Relaxed structures: AuCuIn

The amount of Sn in AuCuIn was varied, by putting it in place of one In atom in cells of 27 and 15 atoms. In each cell the atoms and the lattice relaxed.

AuCuIn (I4mm), relaxed in PBEsol (VASP):
{"group": "I4mm", "cell": {"a": 3.41, "c": 8.584}, "sites": [["Au", "2a", 0, 0, 0.6543], ["Cu", "2a", 0, 0, 0.0011], ["In", "2a", 0, 0, 0.3324]]}

Sn substituting for In in AuCuIn (I4mm), 11.1% Sn, relaxed in r2SCAN (VASP):
{"group": "I4mm", "cell": {"a": 10.427, "c": 8.518}, "sites": [["Au", "2a", 0, 0, 0.658], ["Au", "8c", 0.1679, 0.1679, 0.1568], ["Au", "8d", 0, 0.3314, 0.6546], ["Cu", "2a", 0, 0, 0.0034], ["Cu", "8c", 0.1672, 0.1672, 0.4986], ["Cu", "8d", 0, 0.3325, 0.0012], ["In", "8c", 0.1665, 0.1665, 0.8324], ["In", "8d", 0, 0.336, 0.3309], ["Sn", "2a", 0, 0, 0.3319]]}

Sn substituting for In in AuCuIn (I4mm), 11.1% Sn, relaxed in PBEsol (VASP):
{"group": "I4mm", "cell": {"a": 10.308, "c": 8.502}, "sites": [["Au", "2a", 0, 0, 0.6563], ["Au", "8c", 0.1679, 0.1679, 0.1559], ["Au", "8d", 0, 0.3314, 0.6539], ["Cu", "2a", 0, 0, 0.0039], ["Cu", "8c", 0.1672, 0.1672, 0.4993], ["Cu", "8d", 0, 0.333, 0.0021], ["In", "8c", 0.1664, 0.1664, 0.8325], ["In", "8d", 0, 0.3357, 0.3311], ["Sn", "2a", 0, 0, 0.3316]]}

Sn substituting for In in AuCuIn (I4mm), 20% Sn, relaxed in r2SCAN (VASP):
{"group": "I4", "cell": {"a": 7.909, "c": 8.325}, "sites": [["Au", "2a", 0, 0, 0.6614], ["Au", "8c", 0.1014, 0.6982, 0.1586], ["Cu", "2a", 0, 0, 0.9997], ["Cu", "8c", 0.1002, 0.6977, 0.4982], ["In", "8c", 0.1003, 0.7003, 0.8302], ["Sn", "2a", 0, 0, 0.3303]]}

Sn substituting for In in AuCuIn (I4mm), 20% Sn, relaxed in PBEsol (VASP):
{"group": "I4", "cell": {"a": 7.713, "c": 8.475}, "sites": [["Au", "2a", 0, 0, 0.657], ["Au", "8c", 0.1018, 0.6979, 0.1552], ["Cu", "2a", 0, 0, 0.0024], ["Cu", "8c", 0.1009, 0.6983, 0.5003], ["In", "8c", 0.0999, 0.7002, 0.8317], ["Sn", "2a", 0, 0, 0.3312]]}
